Relaxed structures: ZrGe

Films of ZrGe with (10-10) faces were cut to different thicknesses. Each has the bulk's composition, and bare surfaces. The in-plane lattice was held at the bulk's, and all atoms relaxed.

ZrGe (P63/mmc), relaxed in PBE (Quantum ESPRESSO):
{"group": "P6_3/mmc", "cell": {"a": 3.811, "c": 6.847}, "sites": [["Ge", "2d", "1/3", "2/3", 0.75], ["Zr", "2a", 0, 0, 0]]}

The (10-10) surface of ZrGe (P63/mmc), 6.6 Å film, relaxed in PBE (Quantum ESPRESSO):
8
Lattice="3.811 0 0 0 6.8479 0 0 0 18.5101" pbc="T T F"
Ge 1.899 5.136 6.669
Zr 3.805 3.519 7.73
Zr 3.805 6.753 7.73
Ge 1.899 1.712 8.511
Ge 3.805 5.136 10
Zr 1.899 0.095 10.78
Zr 1.899 3.329 10.78
Ge 3.805 1.712 11.841

The (10-10) surface of ZrGe (P63/mmc), 9.9 Å film, relaxed in PBE (Quantum ESPRESSO):
12
Lattice="3.811 0 0 0 6.8479 0 0 0 21.8155" pbc="T T F"
Ge 1.897 5.136 6.685
Zr 3.803 3.491 7.712
Zr 3.803 6.781 7.712
Ge 1.897 1.712 8.593
Ge 3.803 5.136 9.883
Zr 1.897 0 10.908
Zr 1.897 3.424 10.908
Ge 3.803 1.712 11.933
Ge 1.897 5.136 13.222
Zr 3.803 0.067 14.103
Zr 3.803 3.357 14.103
Ge 1.897 1.712 15.13

The (10-10) surface of ZrGe (P63/mmc), 13.2 Å film, relaxed in PBE (Quantum ESPRESSO):
16
Lattice="3.811 0 0 0 6.8479 0 0 0 25.1209" pbc="T T F"
Ge 1.895 5.136 6.672
Zr 3.8 3.494 7.706
Zr 3.8 6.778 7.706
Ge 1.895 1.712 8.599
Ge 3.801 5.136 9.878
Zr 1.895 0.006 10.917
Zr 1.895 3.418 10.917
Ge 3.801 1.712 11.999
Ge 1.895 5.136 13.122
Zr 3.801 3.43 14.203
Zr 3.801 6.842 14.203
Ge 1.895 1.712 15.243
Ge 3.801 5.136 16.522
Zr 1.895 0.07 17.415
Zr 1.895 3.354 17.415
Ge 3.801 1.712 18.449
